Relaxed structures: InTe

In InTe, a fraction x of the Te atoms was replaced by P. Every composition used one cell of 8 atoms with 4 of these sites, and the atoms and the lattice relaxed.

InTe (Fm-3m), relaxed in TM (VASP):
{"group": "Fm-3m", "cell": {"a": 6.152}, "sites": [["In", "4a", 0, 0, 0], ["Te", "4b", 0, 0, 0.5]]}

In4PTe3 (Pm-3m), unstable to distortion according to a learned potential, relaxed in PBEsol (Quantum ESPRESSO):
{"group": "Pm-3m", "cell": {"a": 5.994}, "sites": [["In", "1a", 0, 0, 0], ["In", "3c", 0, 0.5, 0.5], ["P", "1b", 0.5, 0.5, 0.5], ["Te", "3d", 0, 0, 0.5]]}

In4PTe3 (Pm-3m), unstable to distortion according to a learned potential, relaxed in LDA (VASP):
{"group": "Pm-3m", "cell": {"a": 5.953}, "sites": [["In", "1a", 0, 0, 0], ["In", "3c", 0, 0.5, 0.5], ["P", "1b", 0.5, 0.5, 0.5], ["Te", "3d", 0, 0, 0.5]]}

In4PTe3 (Pm-3m), unstable to distortion according to a learned potential, relaxed in TM (VASP):
{"group": "Pm-3m", "cell": {"a": 5.989}, "sites": [["In", "1a", 0, 0, 0], ["In", "3c", 0, 0.5, 0.5], ["P", "1b", 0.5, 0.5, 0.5], ["Te", "3d", 0, 0, 0.5]]}

In4PTe3 (Pm-3m), unstable to distortion according to a learned potential, relaxed in SCAN (VASP):
{"group": "Pm-3m", "cell": {"a": 6.038}, "sites": [["In", "1a", 0, 0, 0], ["In", "3c", 0, 0.5, 0.5], ["P", "1b", 0.5, 0.5, 0.5], ["Te", "3d", 0, 0, 0.5]]}

In2PTe (P4/mmm), relaxed in r2SCAN (VASP):
{"group": "P4/mmm", "cell": {"a": 4.193, "c": 5.803}, "sites": [["In", "1a", 0, 0, 0], ["In", "1d", 0.5, 0.5, 0.5], ["P", "1b", 0, 0, 0.5], ["Te", "1c", 0.5, 0.5, 0]]}

In2PTe (P4/mmm), relaxed in PBEsol (Quantum ESPRESSO):
{"group": "P4/mmm", "cell": {"a": 4.145, "c": 5.761}, "sites": [["In", "1a", 0, 0, 0], ["In", "1d", 0.5, 0.5, 0.5], ["P", "1b", 0, 0, 0.5], ["Te", "1c", 0.5, 0.5, 0]]}

In2PTe (P4/mmm), relaxed in LDA (VASP):
{"group": "P4/mmm", "cell": {"a": 4.121, "c": 5.717}, "sites": [["In", "1a", 0, 0, 0], ["In", "1d", 0.5, 0.5, 0.5], ["P", "1b", 0, 0, 0.5], ["Te", "1c", 0.5, 0.5, 0]]}

In2PTe (P4/mmm), relaxed in TM (VASP):
{"group": "P4/mmm", "cell": {"a": 4.139, "c": 5.755}, "sites": [["In", "1a", 0, 0, 0], ["In", "1d", 0.5, 0.5, 0.5], ["P", "1b", 0, 0, 0.5], ["Te", "1c", 0.5, 0.5, 0]]}

In2PTe (P4/mmm), relaxed in SCAN (VASP):
{"group": "P4/mmm", "cell": {"a": 4.174, "c": 5.786}, "sites": [["In", "1a", 0, 0, 0], ["In", "1d", 0.5, 0.5, 0.5], ["P", "1b", 0, 0, 0.5], ["Te", "1c", 0.5, 0.5, 0]]}

In4P3Te (Pm-3m), unstable to distortion according to a learned potential, relaxed in PBEsol (Quantum ESPRESSO):
{"group": "Pm-3m", "cell": {"a": 5.646}, "sites": [["In", "1b", 0.5, 0.5, 0.5], ["In", "3d", 0, 0, 0.5], ["P", "3c", 0, 0.5, 0.5], ["Te", "1a", 0, 0, 0]]}

In4P3Te (Pm-3m), unstable to distortion according to a learned potential, relaxed in LDA (VASP):
{"group": "Pm-3m", "cell": {"a": 5.611}, "sites": [["In", "1b", 0.5, 0.5, 0.5], ["In", "3d", 0, 0, 0.5], ["P", "3c", 0, 0.5, 0.5], ["Te", "1a", 0, 0, 0]]}

In4P3Te (Pm-3m), unstable to distortion according to a learned potential, relaxed in TM (VASP):
{"group": "Pm-3m", "cell": {"a": 5.637}, "sites": [["In", "1b", 0.5, 0.5, 0.5], ["In", "3d", 0, 0, 0.5], ["P", "3c", 0, 0.5, 0.5], ["Te", "1a", 0, 0, 0]]}

In4P3Te (Pm-3m), unstable to distortion according to a learned potential, relaxed in SCAN (VASP):
{"group": "Pm-3m", "cell": {"a": 5.683}, "sites": [["In", "1b", 0.5, 0.5, 0.5], ["In", "3d", 0, 0, 0.5], ["P", "3c", 0, 0.5, 0.5], ["Te", "1a", 0, 0, 0]]}

InP (Fm-3m), relaxed in LDA (VASP):
{"group": "Fm-3m", "cell": {"a": 5.423}, "sites": [["In", "4a", 0, 0, 0], ["P", "4b", 0, 0, 0.5]]}

InP (Fm-3m), relaxed in TM (VASP):
{"group": "Fm-3m", "cell": {"a": 5.453}, "sites": [["In", "4a", 0, 0, 0], ["P", "4b", 0, 0, 0.5]]}
